Monoclinic SnPbSi4C3Ge3 from first principles

This crystal was built from Sn2Si4C3Ge3 (Cm; itself made from SiGe by substitution) by replacing 50% of the Sn by Pb in an ordered pattern.

VASP relaxed the cell in PBEsol, with PBE PAW potentials (C, Si, Ge_d, Sn_d, Pb_d), a 520 eV cutoff, Gaussian smearing of 0.1 eV.

Computing times, on virtual CPUs of a shared server
Method | k-points | One run
PBEsol (VASP) | 10×5×10 | not given
r2SCAN (GPAW) | 10×5×10 | 23 min on 8 CPUs
One run is the wall time to compute the 12-atom cell from scratch, at fixed geometry with those k-points, plus any analysis of its bands, orbitals and charges, which differs between methods.

A machine-learned potential finds that this structure, once disturbed, distorts and gains at least 11 meV per atom. The density of states is a broadened average over interpolated bands, and can be 20% or more from the value at the Fermi level itself. The formation energy's elemental references include diamond-cubic C.

Formation energy (eV/atom): PBEsol gives 0.527
Volume per atom (Å³): PBEsol gives 16.82
Density of states within 0.4 eV of E_F (states/eV per atom): PBEsol gives 0.29

It has no band gap in PBEsol. The machine-learned potential PET-OMat-S has no result, as it relaxes the crystal to another structure.

In PBEsol it is unstable against its elements.

The crystal is monoclinic (Cm). Its primitive cell in fractional coordinates:
a, b, c = 3.413, 7.769, 8.156 Å; α, β, γ = 106.97°, 102.08°, 90°
C 0.0897 0.2804 0.1794
C 0.7231 0.1536 0.4462
C 0.7467 0.5537 0.4934
Si 0.0084 0.034 0.0169
Si 0.0249 0.45 0.0499
Si 0.6612 0.3176 0.3225
Si 0.3066 0.62 0.6132
Ge 0.0699 0.7776 0.1399
Ge 0.3959 0.9421 0.7917
Ge 0.4482 0.5432 0.8965
Pb 0.32 0.2179 0.6401
Sn 0.7052 0.8599 0.4103